Relaxed structures: W3TaSi5

In W3TaSi5, every Ta atom was replaced by Ti, Zr or Hf. Each began in the structure of W3TaSi5, and the atoms and the lattice relaxed within its symmetry.

W3TaSi5 (Cm), relaxed in LDA (VASP):
{"group": "Cm", "cell": {"a": 8.789, "b": 3.248, "c": 9.28, "beta": 105.9}, "sites": [["Si", "2a", 0.1138, 0.5, 0.1732], ["Si", "2a", 0.1565, 0.5, 0.9012], ["Si", "2a", 0.1904, 0.5, 0.5583], ["Si", "2a", 0.3293, 0, 0.7718], ["Si", "2a", 0.3664, 0, 0.4466], ["Ta", "2a", 0.3172, 0, 0.1581], ["W", "2a", 0.0083, 0, 0.6609], ["W", "2a", 0.0539, 0, 0.3495], ["W", "2a", 0.4641, 0.5, 0.9804]]}

W3TaSi5 (Cm), relaxed in optB88-vdW (CP2K):
{"group": "Cm", "cell": {"a": 8.907, "b": 3.302, "c": 9.433, "beta": 105.84}, "sites": [["Si", "2a", 0.1124, 0.5, 0.1725], ["Si", "2a", 0.1572, 0.5, 0.9037], ["Si", "2a", 0.1902, 0.5, 0.5579], ["Si", "2a", 0.33, 0, 0.7713], ["Si", "2a", 0.3669, 0, 0.4463], ["Ta", "2a", 0.3172, 0, 0.1601], ["W", "2a", 0.0077, 0, 0.6592], ["W", "2a", 0.0546, 0, 0.3493], ["W", "2a", 0.4639, 0.5, 0.9797]]}

W3TiSi5 (Cm), relaxed in r2SCAN (VASP):
{"group": "Cm", "cell": {"a": 8.769, "b": 3.28, "c": 9.269, "beta": 106.3}, "sites": [["Si", "2a", 0.1197, 0.5, 0.1778], ["Si", "2a", 0.1591, 0.5, 0.9062], ["Si", "2a", 0.1877, 0.5, 0.5587], ["Si", "2a", 0.3293, 0, 0.7734], ["Si", "2a", 0.3614, 0, 0.443], ["Ti", "2a", 0.3178, 0, 0.1498], ["W", "2a", 0.0054, 0, 0.6587], ["W", "2a", 0.0508, 0, 0.3507], ["W", "2a", 0.4687, 0.5, 0.9818]]}

W3TiSi5 (Cm), relaxed in PBEsol (GPAW):
{"group": "Cm", "cell": {"a": 8.769, "b": 3.264, "c": 9.249, "beta": 106.54}, "sites": [["Si", "2a", 0.1229, 0.5, 0.1804], ["Si", "2a", 0.1601, 0.5, 0.9053], ["Si", "2a", 0.1869, 0.5, 0.559], ["Si", "2a", 0.329, 0, 0.7736], ["Si", "2a", 0.3587, 0, 0.4413], ["Ti", "2a", 0.3194, 0, 0.1485], ["W", "2a", 0.0049, 0, 0.6589], ["W", "2a", 0.0482, 0, 0.3502], ["W", "2a", 0.47, 0.5, 0.9827]]}

W3TiSi5 (Cm), relaxed in LDA (VASP):
{"group": "Cm", "cell": {"a": 8.718, "b": 3.249, "c": 9.203, "beta": 106.58}, "sites": [["Si", "2a", 0.1236, 0.5, 0.1806], ["Si", "2a", 0.1599, 0.5, 0.9056], ["Si", "2a", 0.1864, 0.5, 0.5589], ["Si", "2a", 0.3293, 0, 0.7737], ["Si", "2a", 0.3586, 0, 0.4411], ["Ti", "2a", 0.3198, 0, 0.1484], ["W", "2a", 0.0046, 0, 0.6588], ["W", "2a", 0.0478, 0, 0.3497], ["W", "2a", 0.4698, 0.5, 0.9832]]}

W3TiSi5 (Cm), relaxed in optB88-vdW (CP2K):
{"group": "Cm", "cell": {"a": 8.855, "b": 3.302, "c": 9.367, "beta": 106.1}, "sites": [["Si", "2a", 0.1177, 0.5, 0.1767], ["Si", "2a", 0.1619, 0.5, 0.9106], ["Si", "2a", 0.1874, 0.5, 0.559], ["Si", "2a", 0.3303, 0, 0.7724], ["Si", "2a", 0.3608, 0, 0.4407], ["Ti", "2a", 0.3183, 0, 0.1533], ["W", "2a", 0.0043, 0, 0.6559], ["W", "2a", 0.051, 0, 0.3508], ["W", "2a", 0.4682, 0.5, 0.9805]]}

W3ZrSi5 (Cm), relaxed in LDA (VASP):
{"group": "Cm", "cell": {"a": 8.947, "b": 3.282, "c": 9.309, "beta": 105.89}, "sites": [["Si", "2a", 0.1096, 0.5, 0.1776], ["Si", "2a", 0.1565, 0.5, 0.9001], ["Si", "2a", 0.1908, 0.5, 0.5603], ["Si", "2a", 0.3317, 0, 0.7723], ["Si", "2a", 0.3653, 0, 0.4471], ["W", "2a", 0.0083, 0, 0.6601], ["W", "2a", 0.056, 0, 0.3576], ["W", "2a", 0.4683, 0.5, 0.9757], ["Zr", "2a", 0.3135, 0, 0.1492]]}

W3ZrSi5 (Cm), relaxed in optB88-vdW (CP2K):
{"group": "Cm", "cell": {"a": 9.087, "b": 3.334, "c": 9.483, "beta": 105.66}, "sites": [["Si", "2a", 0.106, 0.5, 0.1753], ["Si", "2a", 0.1579, 0.5, 0.9043], ["Si", "2a", 0.1908, 0.5, 0.5603], ["Si", "2a", 0.333, 0, 0.7714], ["Si", "2a", 0.3669, 0, 0.4468], ["W", "2a", 0.0077, 0, 0.6575], ["W", "2a", 0.0578, 0, 0.358], ["W", "2a", 0.4676, 0.5, 0.9739], ["Zr", "2a", 0.3123, 0, 0.1524]]}

W3HfSi5 (Cm), relaxed in PBEsol (GPAW):
{"group": "Cm", "cell": {"a": 8.966, "b": 3.291, "c": 9.347, "beta": 106.07}, "sites": [["Hf", "2a", 0.3145, 0, 0.1485], ["Si", "2a", 0.1115, 0.5, 0.1788], ["Si", "2a", 0.1573, 0.5, 0.9007], ["Si", "2a", 0.1903, 0.5, 0.5603], ["Si", "2a", 0.3313, 0, 0.7724], ["Si", "2a", 0.3638, 0, 0.4463], ["W", "2a", 0.0073, 0, 0.6595], ["W", "2a", 0.0548, 0, 0.3568], ["W", "2a", 0.4693, 0.5, 0.9768]]}

W3HfSi5 (Cm), relaxed in LDA (VASP):
{"group": "Cm", "cell": {"a": 8.91, "b": 3.276, "c": 9.294, "beta": 106.14}, "sites": [["Hf", "2a", 0.3151, 0, 0.1481], ["Si", "2a", 0.1126, 0.5, 0.1792], ["Si", "2a", 0.157, 0.5, 0.9009], ["Si", "2a", 0.1897, 0.5, 0.5602], ["Si", "2a", 0.3315, 0, 0.7724], ["Si", "2a", 0.3636, 0, 0.4459], ["W", "2a", 0.007, 0, 0.6594], ["W", "2a", 0.0543, 0, 0.3563], ["W", "2a", 0.4692, 0.5, 0.9775]]}

W3HfSi5 (Cm), relaxed in optB88-vdW (CP2K):
{"group": "Cm", "cell": {"a": 9.052, "b": 3.326, "c": 9.473, "beta": 105.77}, "sites": [["Hf", "2a", 0.3132, 0, 0.1526], ["Si", "2a", 0.1075, 0.5, 0.1758], ["Si", "2a", 0.1587, 0.5, 0.9055], ["Si", "2a", 0.1905, 0.5, 0.5604], ["Si", "2a", 0.333, 0, 0.7713], ["Si", "2a", 0.3658, 0, 0.4457], ["W", "2a", 0.0067, 0, 0.6565], ["W", "2a", 0.0568, 0, 0.3572], ["W", "2a", 0.4679, 0.5, 0.975]]}
